Relaxed structures: ScFeC2

In ScFeC2, every Fe atom was replaced by Co or Ni. Each began in the structure of ScFeC2, and the atoms and the lattice relaxed within its symmetry.

ScCoC2 (Amm2), relaxed in PBEsol (VASP):
{"group": "Amm2", "cell": {"a": 3.205, "b": 4.429, "c": 5.763}, "sites": [["C", "4e", 0.5, 0.1551, 0.2933], ["Co", "2b", 0.5, 0, 0.6081], ["Sc", "2a", 0, 0, 0.9889]]}
